Relaxed structures: TiTaNb5N7

Hydrostatic pressure was applied to TiTaNb5N7. The atoms and the lattice relaxed at each pressure.

TiTaNb5N7 (I4mm), relaxed in r2SCAN+rVV10 (VASP):
{"group": "I4mm", "cell": {"a": 3.092, "c": 31.406}, "sites": [["N", "2a", 0, 0, 0.143], ["N", "2a", 0, 0, 0.2898], ["N", "2a", 0, 0, 0.4334], ["N", "2a", 0, 0, 0.5776], ["N", "2a", 0, 0, 0.708], ["N", "2a", 0, 0, 0.8517], ["N", "2a", 0, 0, 0.9973], ["Nb", "2a", 0, 0, 0.0704], ["Nb", "2a", 0, 0, 0.2152], ["Nb", "2a", 0, 0, 0.5068], ["Nb", "2a", 0, 0, 0.7783], ["Nb", "2a", 0, 0, 0.9244], ["Ta", "2a", 0, 0, 0.3611], ["Ti", "2a", 0, 0, 0.6429]]}

TiTaNb5N7 (I4mm), relaxed in PW91 (SIESTA):
{"group": "I4mm", "cell": {"a": 3.099, "c": 31.281}, "sites": [["N", "2a", 0, 0, 0.1429], ["N", "2a", 0, 0, 0.289], ["N", "2a", 0, 0, 0.433], ["N", "2a", 0, 0, 0.5764], ["N", "2a", 0, 0, 0.7089], ["N", "2a", 0, 0, 0.8524], ["N", "2a", 0, 0, 0.9979], ["Nb", "2a", 0, 0, 0.071], ["Nb", "2a", 0, 0, 0.2145], ["Nb", "2a", 0, 0, 0.5062], ["Nb", "2a", 0, 0, 0.7787], ["Nb", "2a", 0, 0, 0.9254], ["Ta", "2a", 0, 0, 0.361], ["Ti", "2a", 0, 0, 0.6427]]}

TiTaNb5N7 (I4mm), at 2 GPa, relaxed in PBE (VASP):
{"group": "I4mm", "cell": {"a": 3.085, "c": 31.094}, "sites": [["N", "2a", 0, 0, 0.1429], ["N", "2a", 0, 0, 0.2888], ["N", "2a", 0, 0, 0.433], ["N", "2a", 0, 0, 0.5763], ["N", "2a", 0, 0, 0.7089], ["N", "2a", 0, 0, 0.8524], ["N", "2a", 0, 0, 0.9978], ["Nb", "2a", 0, 0, 0.0711], ["Nb", "2a", 0, 0, 0.2145], ["Nb", "2a", 0, 0, 0.5061], ["Nb", "2a", 0, 0, 0.7789], ["Nb", "2a", 0, 0, 0.9255], ["Ta", "2a", 0, 0, 0.361], ["Ti", "2a", 0, 0, 0.6426]]}

TiTaNb5N7 (I4mm), at 2 GPa, relaxed in PW91 (SIESTA):
{"group": "I4mm", "cell": {"a": 3.093, "c": 31.205}, "sites": [["N", "2a", 0, 0, 0.1429], ["N", "2a", 0, 0, 0.289], ["N", "2a", 0, 0, 0.433], ["N", "2a", 0, 0, 0.5764], ["N", "2a", 0, 0, 0.7089], ["N", "2a", 0, 0, 0.8524], ["N", "2a", 0, 0, 0.9978], ["Nb", "2a", 0, 0, 0.071], ["Nb", "2a", 0, 0, 0.2145], ["Nb", "2a", 0, 0, 0.5061], ["Nb", "2a", 0, 0, 0.7788], ["Nb", "2a", 0, 0, 0.9255], ["Ta", "2a", 0, 0, 0.361], ["Ti", "2a", 0, 0, 0.6427]]}

TiTaNb5N7 (I4mm), at 4 GPa, relaxed in PBE (VASP):
{"group": "I4mm", "cell": {"a": 3.079, "c": 31.019}, "sites": [["N", "2a", 0, 0, 0.1429], ["N", "2a", 0, 0, 0.2889], ["N", "2a", 0, 0, 0.4331], ["N", "2a", 0, 0, 0.5763], ["N", "2a", 0, 0, 0.7089], ["N", "2a", 0, 0, 0.8524], ["N", "2a", 0, 0, 0.9978], ["Nb", "2a", 0, 0, 0.0711], ["Nb", "2a", 0, 0, 0.2145], ["Nb", "2a", 0, 0, 0.506], ["Nb", "2a", 0, 0, 0.7789], ["Nb", "2a", 0, 0, 0.9256], ["Ta", "2a", 0, 0, 0.361], ["Ti", "2a", 0, 0, 0.6426]]}

TiTaNb5N7 (I4mm), at 4 GPa, relaxed in PW91 (SIESTA):
{"group": "I4mm", "cell": {"a": 3.087, "c": 31.13}, "sites": [["N", "2a", 0, 0, 0.1429], ["N", "2a", 0, 0, 0.289], ["N", "2a", 0, 0, 0.433], ["N", "2a", 0, 0, 0.5764], ["N", "2a", 0, 0, 0.7089], ["N", "2a", 0, 0, 0.8524], ["N", "2a", 0, 0, 0.9978], ["Nb", "2a", 0, 0, 0.0711], ["Nb", "2a", 0, 0, 0.2145], ["Nb", "2a", 0, 0, 0.506], ["Nb", "2a", 0, 0, 0.7789], ["Nb", "2a", 0, 0, 0.9255], ["Ta", "2a", 0, 0, 0.3609], ["Ti", "2a", 0, 0, 0.6427]]}

TiTaNb5N7 (I4mm), at 8 GPa, relaxed in PBE (VASP):
{"group": "I4mm", "cell": {"a": 3.068, "c": 30.877}, "sites": [["N", "2a", 0, 0, 0.1429], ["N", "2a", 0, 0, 0.2889], ["N", "2a", 0, 0, 0.4331], ["N", "2a", 0, 0, 0.5763], ["N", "2a", 0, 0, 0.7089], ["N", "2a", 0, 0, 0.8523], ["N", "2a", 0, 0, 0.9978], ["Nb", "2a", 0, 0, 0.0711], ["Nb", "2a", 0, 0, 0.2146], ["Nb", "2a", 0, 0, 0.5059], ["Nb", "2a", 0, 0, 0.7791], ["Nb", "2a", 0, 0, 0.9256], ["Ta", "2a", 0, 0, 0.361], ["Ti", "2a", 0, 0, 0.6426]]}

TiTaNb5N7 (I4mm), at 8 GPa, relaxed in r2SCAN+rVV10 (VASP):
{"group": "I4mm", "cell": {"a": 3.069, "c": 31.117}, "sites": [["N", "2a", 0, 0, 0.143], ["N", "2a", 0, 0, 0.2899], ["N", "2a", 0, 0, 0.4335], ["N", "2a", 0, 0, 0.5775], ["N", "2a", 0, 0, 0.708], ["N", "2a", 0, 0, 0.8516], ["N", "2a", 0, 0, 0.9972], ["Nb", "2a", 0, 0, 0.0705], ["Nb", "2a", 0, 0, 0.2152], ["Nb", "2a", 0, 0, 0.5066], ["Nb", "2a", 0, 0, 0.7785], ["Nb", "2a", 0, 0, 0.9245], ["Ta", "2a", 0, 0, 0.361], ["Ti", "2a", 0, 0, 0.6429]]}

TiTaNb5N7 (I4mm), at 8 GPa, relaxed in PW91 (SIESTA):
{"group": "I4mm", "cell": {"a": 3.075, "c": 30.991}, "sites": [["N", "2a", 0, 0, 0.1429], ["N", "2a", 0, 0, 0.289], ["N", "2a", 0, 0, 0.4331], ["N", "2a", 0, 0, 0.5764], ["N", "2a", 0, 0, 0.7088], ["N", "2a", 0, 0, 0.8523], ["N", "2a", 0, 0, 0.9978], ["Nb", "2a", 0, 0, 0.0711], ["Nb", "2a", 0, 0, 0.2146], ["Nb", "2a", 0, 0, 0.506], ["Nb", "2a", 0, 0, 0.779], ["Nb", "2a", 0, 0, 0.9255], ["Ta", "2a", 0, 0, 0.3609], ["Ti", "2a", 0, 0, 0.6426]]}
